Relaxed structures: SrCuO2

In SrCuO2, one Cu atom in 8 was replaced by Nb, Pd or W. All runs used one cell of 32 atoms, in which the atoms and the lattice relaxed.

Nb substituting for Cu in SrCuO2 (Cmcm), 1 in 8, relaxed in r2SCAN:
32
Lattice="0 0 -8.154 -7.4477 -0.2112 4.077 -1.628 7.8876 -4.077" pbc="T T T"
O -3.82 4.973 -9.173
Cu -3.698 6.831 -9.173
Sr -5.571 5.113 -7.28
Sr -1.682 5.242 -7.238
Cu -1.647 1.012 -7.068
O -1.861 2.853 -6.995
O -7.409 6.847 -6.99
O -3.263 7.027 -6.908
O -5.428 0.769 -5.096
O -1.777 0.789 -5.096
Sr -7.212 2.453 -5.096
Sr -3.644 2.478 -5.096
O -7.513 4.82 -5.096
O -4.043 5.122 -5.096
Cu -7.388 6.751 -5.096
Nb -3.899 7.083 -5.096
O -5.583 7.756 -5.096
O -3.263 7.027 -3.285
O -1.861 2.853 -3.198
O -7.409 6.847 -3.203
Cu -1.647 1.012 -3.125
Cu -5.676 0.785 -3.009
Sr -1.682 5.242 -2.955
O -5.587 2.649 -2.859
Sr -5.571 5.113 -2.913
O -1.504 1.055 -1.019
Sr -7.445 2.498 -1.019
Sr -3.649 2.508 -1.019
O -7.474 4.939 -1.019
Cu -7.371 6.827 -1.019
O -5.587 2.649 0.821
Cu -5.676 0.785 0.97

Nb substituting for Cu in SrCuO2 (Cmcm), 1 in 8, relaxed in PBEsol:
32
Lattice="0 0 -8.129 -7.4155 -0.2051 4.0645 -1.6256 7.8245 -4.0645" pbc="T T T"
O -3.814 4.93 -9.145
Cu -3.686 6.772 -9.145
Sr -5.535 5.058 -7.273
Sr -1.663 5.209 -7.215
Cu -1.65 1.008 -7.054
O -1.879 2.844 -6.961
O -7.342 6.779 -6.978
O -3.251 6.966 -6.878
O -5.391 0.765 -5.081
O -1.77 0.778 -5.081
Sr -7.165 2.434 -5.081
Sr -3.62 2.459 -5.081
O -7.517 4.775 -5.081
O -4.098 5.09 -5.081
Cu -7.31 6.681 -5.081
Nb -3.918 7.04 -5.081
O -3.251 6.966 -3.283
O -1.879 2.844 -3.2
O -7.342 6.779 -3.183
Cu -1.65 1.008 -3.107
Cu -5.644 0.78 -2.996
Sr -5.535 5.058 -2.888
Sr -1.663 5.209 -2.947
O -5.583 2.633 -2.845
O -3.965 -0.056 -1.016
O -1.497 1.065 -1.016
Sr -7.418 2.473 -1.016
Sr -3.625 2.497 -1.016
O -7.446 4.889 -1.016
Cu -7.324 6.765 -1.016
O -5.583 2.633 0.813
Cu -5.644 0.78 0.964

Nb substituting for Cu in SrCuO2 (Cmcm), 1 in 8, relaxed in HSE06:
32
Lattice="0 0 -8.4198 -7.5765 -0.1814 4.2099 -1.6836 7.7401 -4.2099" pbc="T T T"
O -3.963 4.881 -9.472
Cu -3.741 6.705 -9.472
Sr -5.646 5.041 -7.591
Sr -1.672 5.169 -7.448
Cu -1.716 1.001 -7.282
O -1.976 2.805 -7.128
O -7.477 6.68 -7.085
O -3.333 6.899 -7.057
O -5.465 0.812 -5.262
O -1.769 0.789 -5.262
Sr -7.275 2.391 -5.262
Sr -3.686 2.454 -5.262
O -7.826 4.724 -5.262
O -4.253 5.052 -5.262
Cu -7.418 6.563 -5.262
Nb -4.004 6.967 -5.262
O -5.68 7.637 -5.262
O -3.333 6.899 -3.468
O -1.976 2.805 -3.397
O -7.477 6.68 -3.44
Cu -1.716 1.001 -3.243
Cu -5.775 0.771 -3.085
Sr -1.672 5.169 -3.077
O -5.777 2.637 -2.901
Sr -5.646 5.041 -2.934
O -1.591 1.108 -1.052
Sr -7.573 2.481 -1.052
Sr -3.771 2.471 -1.052
O -7.624 4.888 -1.052
Cu -7.465 6.751 -1.052
O -5.777 2.637 0.796
Cu -5.775 0.771 0.98

Nb substituting for Cu in SrCuO2 (Cmcm), 1 in 8, relaxed in HISS:
32
Lattice="0 0 -8.3985 -7.4772 -0.1832 4.1993 -1.6601 7.7433 -4.1993" pbc="T T T"
O -3.87 4.886 -9.448
Cu -3.67 6.713 -9.448
Sr -5.565 5.04 -7.584
Sr -1.667 5.164 -7.422
Cu -1.692 0.997 -7.249
O -1.931 2.795 -7.112
O -7.374 6.67 -7.039
O -3.322 6.906 -7.048
O -5.396 0.801 -5.249
O -1.742 0.799 -5.249
Sr -7.179 2.398 -5.249
Sr -3.661 2.463 -5.249
O -7.728 4.745 -5.249
O -4.194 5.069 -5.249
Cu -7.289 6.542 -5.249
Nb -3.964 6.983 -5.249
O -7.374 6.67 -3.459
O -3.322 6.906 -3.45
O -1.931 2.795 -3.386
Cu -1.692 0.997 -3.249
Cu -5.701 0.765 -3.08
Sr -1.667 5.164 -3.076
O -5.686 2.638 -2.901
Sr -5.565 5.04 -2.914
O -3.974 -0.089 -1.05
O -1.571 1.092 -1.05
Sr -7.468 2.49 -1.05
Sr -3.724 2.478 -1.05
O -7.524 4.893 -1.05
Cu -7.373 6.751 -1.05
O -5.686 2.638 0.802
Cu -5.701 0.765 0.98

Pd substituting for Cu in SrCuO2 (Cmcm), 1 in 8, relaxed in r2SCAN:
32
Lattice="0 0 -7.8689 -7.194 -0.0014 3.9345 -1.7969 8.1196 -3.9345" pbc="T T T"
O -3.6 5.196 -8.853
Cu -3.591 7.097 -8.853
Cu -1.78 1.032 -6.872
O -1.783 2.916 -6.866
Sr -5.389 5.393 -6.874
Sr -1.805 5.397 -6.87
O -7.195 7.221 -6.885
O -3.597 7.265 -6.933
O -5.413 0.884 -4.918
O -1.773 0.898 -4.918
Sr -7.184 2.741 -4.918
Sr -3.596 2.679 -4.918
O -3.609 5.071 -4.918
O -7.2 5.23 -4.918
Cu -7.189 7.12 -4.918
Pd -3.601 7.1 -4.918
Cu -1.78 1.032 -2.964
O -1.783 2.916 -2.97
Sr -5.389 5.393 -2.962
Sr -1.805 5.397 -2.966
O -7.195 7.221 -2.952
Cu -5.411 0.986 -2.949
O -5.405 2.877 -2.944
O -3.597 7.265 -2.903
O -5.405 0.887 -0.984
O -1.79 1.006 -0.984
Sr -7.192 2.734 -0.984
Sr -3.605 2.725 -0.984
O -7.177 5.23 -0.984
Cu -7.2 7.119 -0.984
Cu -5.411 0.986 0.981
O -5.405 2.877 0.977

Pd substituting for Cu in SrCuO2 (Cmcm), 1 in 8, relaxed in PBEsol:
32
Lattice="0 0 -7.834 -7.1543 -0.0015 3.917 -1.7869 8.0615 -3.917" pbc="T T T"
O -3.581 5.146 -8.813
Cu -3.572 7.035 -8.813
O -7.155 7.167 -6.854
O -3.578 7.215 -6.895
Cu -1.769 1.032 -6.841
O -1.773 2.908 -6.835
Sr -5.359 5.353 -6.843
Sr -1.795 5.358 -6.84
O -5.383 0.88 -4.896
O -1.762 0.889 -4.896
Sr -7.145 2.722 -4.896
Sr -3.575 2.661 -4.896
O -3.59 5.027 -4.896
O -7.159 5.181 -4.896
Pd -3.581 7.04 -4.896
Cu -7.147 7.062 -4.896
Cu -1.769 1.032 -2.952
O -1.773 2.908 -2.957
Sr -1.795 5.358 -2.953
Cu -5.382 0.986 -2.936
O -5.375 2.868 -2.932
Sr -5.359 5.353 -2.949
O -7.155 7.167 -2.938
O -3.578 7.215 -2.898
O -5.376 0.883 -0.979
O -1.78 0.998 -0.979
Sr -7.152 2.716 -0.979
Sr -3.586 2.705 -0.979
O -7.138 5.181 -0.979
Cu -7.162 7.062 -0.979
Cu -5.382 0.986 0.977
O -5.375 2.868 0.973

Pd substituting for Cu in SrCuO2 (Cmcm), 1 in 8, relaxed in HSE06:
32
Lattice="0 0 -7.9031 -7.2149 -0.0015 3.9516 -1.802 8.0986 -3.9516" pbc="T T T"
O -3.61 5.16 -8.891
Cu -3.603 7.061 -8.891
Cu -1.787 1.027 -6.898
O -1.786 2.907 -6.884
Sr -5.403 5.376 -6.906
Sr -1.811 5.381 -6.901
O -7.215 7.197 -6.914
O -3.608 7.244 -6.94
O -5.423 0.888 -4.939
O -1.783 0.901 -4.939
Sr -7.206 2.734 -4.939
Sr -3.604 2.687 -4.939
O -3.622 5.081 -4.939
O -7.22 5.218 -4.939
Cu -7.21 7.103 -4.939
Pd -3.611 7.096 -4.939
Cu -5.425 0.981 -2.962
Cu -1.787 1.027 -2.981
O -5.423 2.866 -2.958
O -1.786 2.907 -2.995
Sr -5.403 5.376 -2.973
Sr -1.811 5.381 -2.978
O -7.215 7.197 -2.965
O -3.608 7.244 -2.939
O -5.423 0.888 -0.988
O -1.794 1.006 -0.988
Sr -7.214 2.732 -0.988
Sr -3.616 2.715 -0.988
O -7.199 5.221 -0.988
Cu -7.219 7.105 -0.988
Cu -5.425 0.981 0.986
O -5.423 2.866 0.983

Pd substituting for Cu in SrCuO2 (Cmcm), 1 in 8, relaxed in HISS:
32
Lattice="0 0 -7.859 -7.1583 -0.0018 3.9295 -1.7875 8.0912 -3.9295" pbc="T T T"
O -3.584 5.146 -8.841
Cu -3.578 7.048 -8.841
Cu -1.771 1.026 -6.857
Sr -5.36 5.366 -6.873
Sr -1.797 5.371 -6.868
O -7.157 7.192 -6.874
O -3.574 7.245 -6.898
O -1.772 2.898 -6.845
O -5.382 0.884 -4.912
O -1.771 0.907 -4.912
Sr -7.149 2.737 -4.912
Sr -3.578 2.691 -4.912
O -3.595 5.09 -4.912
O -7.163 5.221 -4.912
Cu -7.153 7.099 -4.912
Pd -3.584 7.098 -4.912
Cu -1.771 1.026 -2.966
O -1.772 2.898 -2.979
Sr -5.36 5.366 -2.951
Sr -1.797 5.371 -2.956
Cu -5.383 0.976 -2.946
O -5.381 2.855 -2.944
O -7.157 7.192 -2.95
O -3.574 7.245 -2.926
O -5.381 0.883 -0.982
O -1.776 1.002 -0.982
Sr -7.157 2.734 -0.982
Sr -3.587 2.711 -0.982
O -7.143 5.223 -0.982
Cu -7.163 7.101 -0.982
Cu -5.383 0.976 0.981
O -5.381 2.855 0.979

W substituting for Cu in SrCuO2 (Cmcm), 1 in 8, relaxed in r2SCAN:
32
Lattice="0 0 -8.1011 -7.2492 0.0376 4.0505 -1.8538 8.0622 -4.0505" pbc="T T T"
O -3.728 5.187 -9.114
Cu -3.807 7.062 -9.114
Sr -5.52 5.349 -7.206
Sr -1.73 5.357 -7.21
O -7.224 7.189 -7.099
Cu -1.836 1.05 -7.013
O -1.897 2.941 -7.05
O -3.39 7.191 -6.902
O -5.474 0.919 -5.063
O -1.902 0.873 -5.063
Sr -7.236 2.71 -5.063
Sr -3.67 2.654 -5.063
O -7.267 5.176 -5.063
O -3.758 5.261 -5.063
Cu -7.149 7.097 -5.063
W -3.669 7.117 -5.063
O -3.39 7.191 -3.225
Cu -1.836 1.05 -3.113
O -1.897 2.941 -3.077
Cu -5.459 1.007 -3.032
O -5.504 2.903 -3.042
O -7.224 7.189 -3.027
Sr -5.52 5.349 -2.92
Sr -1.73 5.357 -2.916
O -5.447 0.927 -1.013
O -1.87 0.971 -1.013
Sr -7.299 2.684 -1.013
Sr -3.683 2.72 -1.013
O -7.27 5.177 -1.013
Cu -7.301 7.091 -1.013
Cu -5.459 1.007 1.007
O -5.504 2.903 1.016

W substituting for Cu in SrCuO2 (Cmcm), 1 in 8, relaxed in PBEsol:
32
Lattice="0 0 -8.0555 -7.2045 0.0427 4.0277 -1.8483 8.008 -4.0277" pbc="T T T"
O -3.712 5.15 -9.062
Cu -3.79 7.012 -9.062
Sr -5.492 5.314 -7.169
Sr -1.719 5.323 -7.171
O -7.18 7.143 -7.058
Cu -1.835 1.046 -6.983
O -1.897 2.928 -7.007
O -3.363 7.142 -6.873
O -5.441 0.917 -5.035
O -1.897 0.867 -5.035
Sr -3.648 2.636 -5.035
Sr -7.188 2.698 -5.035
O -7.223 5.133 -5.035
O -3.744 5.22 -5.035
Cu -7.072 7.046 -5.035
W -3.665 7.07 -5.035
O -3.363 7.142 -3.196
Cu -1.835 1.046 -3.086
O -1.897 2.928 -3.063
Cu -5.425 1.01 -3.014
O -5.477 2.896 -3.025
O -7.18 7.143 -3.012
Sr -5.492 5.314 -2.901
Sr -1.719 5.323 -2.899
O -5.411 0.929 -1.007
O -1.856 0.981 -1.007
Sr -7.258 2.667 -1.007
Sr -3.663 2.71 -1.007
O -7.231 5.133 -1.007
Cu -7.269 7.038 -1.007
Cu -5.425 1.01 1
O -5.477 2.896 1.011

W substituting for Cu in SrCuO2 (Cmcm), 1 in 8, relaxed in HSE06:
32
Lattice="0 0 -8.3354 -7.3003 0.0322 4.1677 -1.8615 7.9382 -4.1677" pbc="T T T"
O -3.745 5.09 -9.377
Cu -3.789 6.957 -9.377
Sr -1.736 5.298 -7.482
O -7.274 7.054 -7.539
Sr -5.534 5.263 -7.421
Cu -1.834 1.036 -7.204
O -1.933 2.919 -7.227
O -3.456 7.055 -7.045
O -5.487 0.904 -5.21
O -1.878 0.881 -5.21
Sr -3.652 2.614 -5.21
Sr -7.26 2.666 -5.21
O -7.354 5.093 -5.21
O -3.913 5.175 -5.21
Cu -7.195 6.98 -5.21
W -3.698 7.009 -5.21
O -3.456 7.055 -3.374
Cu -1.834 1.036 -3.216
O -1.933 2.919 -3.192
Cu -5.494 0.97 -3.11
O -5.57 2.843 -3.11
Sr -5.534 5.263 -2.998
Sr -1.736 5.298 -2.938
O -7.274 7.054 -2.881
O -5.481 0.904 -1.042
O -1.851 0.971 -1.042
Sr -7.338 2.636 -1.042
Sr -3.701 2.653 -1.042
O -7.262 5.128 -1.042
Cu -7.328 6.986 -1.042
Cu -5.494 0.97 1.026
O -5.57 2.843 1.027
